Relaxed structures: YCoC

In YCoC, one C atom in 8 was replaced by B, N or O. All runs used one cell of 24 atoms, in which the atoms and the lattice relaxed.

B substituting for C in YCoC (P42/mmc), 1 in 8, spin-polarized, relaxed in r2SCAN:
{"group": "Immm", "cell": {"a": 7.27, "b": 7.337, "c": 13.874}, "sites": [["B", "2b", 0, 0.5, 0.5], ["C", "2a", 0, 0, 0], ["C", "2c", 0, 0, 0.5], ["C", "2d", 0, 0.5, 0], ["C", "8k", 0.25, 0.25, 0.25], ["Co", "4g", 0, 0.2497, 0], ["Co", "4h", 0, 0.2467, 0.5], ["Co", "8l", 0, 0.2517, 0.2512], ["Y", "8m", 0.2453, 0, 0.1272], ["Y", "8m", 0.2498, 0.5, 0.1249]]}

B substituting for C in YCoC (P42/mmc), 1 in 8, spin-polarized, relaxed in PBEsol:
{"group": "Immm", "cell": {"a": 7.164, "b": 7.249, "c": 13.676}, "sites": [["B", "2a", 0, 0, 0], ["C", "2b", 0, 0.5, 0.5], ["C", "2c", 0, 0, 0.5], ["C", "2d", 0, 0.5, 0], ["C", "8k", 0.25, 0.25, 0.25], ["Co", "4g", 0, 0.2539, 0], ["Co", "4h", 0, 0.25, 0.5], ["Co", "8l", 0, 0.2476, 0.2456], ["Y", "8m", 0.2444, 0.5, 0.3729], ["Y", "8m", 0.2494, 0, 0.3749]]}

N substituting for C in YCoC (P42/mmc), 1 in 8, spin-polarized, relaxed in r2SCAN:
{"group": "Immm", "cell": {"a": 7.246, "b": 7.299, "c": 13.735}, "sites": [["C", "2b", 0, 0.5, 0.5], ["C", "2c", 0, 0, 0.5], ["C", "2d", 0, 0.5, 0], ["C", "8k", 0.25, 0.25, 0.25], ["Co", "4g", 0, 0.2516, 0], ["Co", "4h", 0, 0.25, 0.5], ["Co", "8l", 0, 0.2515, 0.2498], ["N", "2a", 0, 0, 0], ["Y", "8m", 0.2462, 0, 0.1239], ["Y", "8m", 0.2499, 0, 0.3749]]}

N substituting for C in YCoC (P42/mmc), 1 in 8, spin-polarized, relaxed in PBEsol:
{"group": "Immm", "cell": {"a": 7.122, "b": 7.138, "c": 13.703}, "sites": [["C", "2a", 0, 0, 0], ["C", "2b", 0, 0.5, 0.5], ["C", "2c", 0, 0, 0.5], ["C", "8k", 0.25, 0.25, 0.25], ["Co", "4e", 0.2499, 0.5, 0.5], ["Co", "4f", 0.2455, 0, 0.5], ["Co", "8m", 0.239, 0, 0.2485], ["N", "2d", 0, 0.5, 0], ["Y", "8l", 0, 0.2524, 0.3744], ["Y", "8l", 0, 0.2542, 0.1237]]}

O substituting for C in YCoC (P42/mmc), 1 in 8, spin-polarized, relaxed in r2SCAN:
{"group": "Immm", "cell": {"a": 7.223, "b": 7.31, "c": 13.713}, "sites": [["C", "2a", 0, 0, 0], ["C", "2c", 0, 0, 0.5], ["C", "2d", 0, 0.5, 0], ["C", "8k", 0.25, 0.25, 0.25], ["Co", "4g", 0, 0.2497, 0], ["Co", "4h", 0, 0.2415, 0.5], ["Co", "8l", 0, 0.2485, 0.2524], ["O", "2b", 0, 0.5, 0.5], ["Y", "8m", 0.2469, 0.5, 0.3752], ["Y", "8m", 0.248, 0.5, 0.1258]]}

O substituting for C in YCoC (P42/mmc), 1 in 8, spin-polarized, relaxed in PBEsol:
{"group": "Immm", "cell": {"a": 7.136, "b": 7.15, "c": 13.653}, "sites": [["C", "2b", 0, 0.5, 0.5], ["C", "2c", 0, 0, 0.5], ["C", "2d", 0, 0.5, 0], ["C", "8k", 0.25, 0.25, 0.25], ["Co", "4g", 0, 0.2608, 0], ["Co", "4h", 0, 0.2496, 0.5], ["Co", "8l", 0, 0.2528, 0.2474], ["O", "2a", 0, 0, 0], ["Y", "8m", 0.2461, 0, 0.3734], ["Y", "8m", 0.2485, 0, 0.1249]]}
